Monoclinic HfZrSi4 from first principles

This crystal was modelled from HfTiSi4 (P2/c; itself made from TiSi2 by substitution) by replacing Ti by Zr.

How was it computed?
The geometry is from PBEsol (VASP, 450 eV cutoff) under symmetry constraints. Values from the machine-learned potential MACE-MPA-0 follow a separate relaxation.

Computing times, on virtual CPUs of a shared server
Method | k-points | One run
PBEsol (VASP) | 7×4×7 | 3.6 min on 2 CPUs
MACE-MPA-0 | n/a | under 1 s on 1 CPU
One run is the wall time to compute the 12-atom cell from scratch, at fixed geometry with those k-points, plus any analysis of its bands, orbitals and charges, which differs between methods.

The density of states is a broadened average over interpolated bands, and can be 20% or more from the value at the Fermi level itself.

Where are the atoms?
The crystal is monoclinic (P2/c). Its primitive cell in POSCAR format:
HfZrSi4
1.0
4.9613 0 0.0334
0 8.8996 0
-2.4324 0 4.3244
Si Zr Hf
8 2 2
Direct
0.3438 0.1243 0.406
0.6562 0.1243 0.094
0.8442 0.3742 0.4059
0.1558 0.3742 0.0941
0.8442 0.6258 0.9059
0.1558 0.6258 0.5941
0.3438 0.8757 0.906
0.6562 0.8757 0.594
0.5 0.6256 0.25
0.5 0.3744 0.75
0 0.1244 0.75
0 0.8756 0.25

What does the calculation predict?
Property | Method and value
Formation energy (eV/atom) | PBEsol gives −0.640, MACE-MPA-0 gives −0.499
Volume per atom (Å³) | PBEsol gives 15.97, MACE-MPA-0 gives 16.21
Bulk modulus (GPa) | MACE-MPA-0 gives 133
Density of states within 0.4 eV of E_F (states/eV per atom) | PBEsol gives 0.33

It has no band gap in PBEsol, and the states at the Fermi level are mainly Zr d, Hf d and Si p.

What is known of its stability?
At 0 K, MACE-MPA-0 finds no imaginary vibration in a supercell of 48 atoms.